Relaxed structures: GeSiO4

In GeSiO4, every Si atom was replaced by Ti, Sn or Hf. Each began in the structure of GeSiO4, and the atoms and the lattice relaxed within its symmetry.

GeSiO4 (P63mc), unstable to distortion according to a learned potential, relaxed in r2SCAN (VASP):
{"group": "P6_3mc", "cell": {"a": 5.42, "c": 8.842}, "sites": [["Ge", "2b", "1/3", "2/3", 0.0623], ["O", "2b", "1/3", "2/3", 0.2562], ["O", "6c", 0.0111, 0.5056, 0.498], ["Si", "2b", "1/3", "2/3", 0.4376]]}

GeTiO4 (P63mc), relaxed in r2SCAN (VASP):
{"group": "P6_3mc", "cell": {"a": 5.774, "c": 9.415}, "sites": [["Ge", "2b", "1/3", "2/3", 0.0623], ["O", "2b", "1/3", "2/3", 0.2466], ["O", "6c", 0.0061, 0.503, 0.0011], ["Ti", "2b", "1/3", "2/3", 0.4377]]}

GeTiO4 (P63mc), relaxed in PBE (VASP):
{"group": "P6_3mc", "cell": {"a": 5.813, "c": 9.486}, "sites": [["Ge", "2b", "1/3", "2/3", 0.0625], ["O", "2b", "1/3", "2/3", 0.247], ["O", "6c", 0.0054, 0.5027, 0.001], ["Ti", "2b", "1/3", "2/3", 0.4376]]}

GeSnO4 (P63mc), unstable to distortion according to a learned potential, relaxed in r2SCAN (VASP):
{"group": "P6_3mc", "cell": {"a": 5.93, "c": 9.674}, "sites": [["Ge", "2b", "1/3", "2/3", 0.0626], ["O", "2b", "1/3", "2/3", 0.2406], ["O", "6c", 0.0172, 0.5086, 0.003], ["Sn", "2b", "1/3", "2/3", 0.4379]]}

GeSnO4 (P63mc), unstable to distortion according to a learned potential, relaxed in PBE (VASP):
{"group": "P6_3mc", "cell": {"a": 5.98, "c": 9.758}, "sites": [["Ge", "2b", "1/3", "2/3", 0.0625], ["O", "2b", "1/3", "2/3", 0.2406], ["O", "6c", 0.0171, 0.5086, 0.003], ["Sn", "2b", "1/3", "2/3", 0.4378]]}

GeHfO4 (P63mc), relaxed in PBE (VASP):
{"group": "P6_3mc", "cell": {"a": 6.02, "c": 9.818}, "sites": [["Ge", "2b", "1/3", "2/3", 0.0625], ["Hf", "2b", "1/3", "2/3", 0.4378], ["O", "2b", "1/3", "2/3", 0.2408], ["O", "6c", 0.0167, 0.5083, 0.003]]}

GeTiO4 (P63mc), held on the lattice of GeSiO4, relaxed in r2SCAN (VASP):
{"group": "P6_3mc", "cell": {"a": 5.42, "c": 8.843}, "sites": [["Ge", "2b", "1/3", "2/3", 0.0625], ["O", "2b", "1/3", "2/3", 0.2468], ["O", "6c", 0.006, 0.503, 0.001], ["Ti", "2b", "1/3", "2/3", 0.4378]]}

GeTiO4 (P63mc), held on the lattice of GeSiO4, relaxed in PBE (VASP):
{"group": "P6_3mc", "cell": {"a": 5.463, "c": 8.915}, "sites": [["Ge", "2b", "1/3", "2/3", 0.0625], ["O", "2b", "1/3", "2/3", 0.2471], ["O", "6c", 0.0055, 0.5028, 0.0009], ["Ti", "2b", "1/3", "2/3", 0.4377]]}
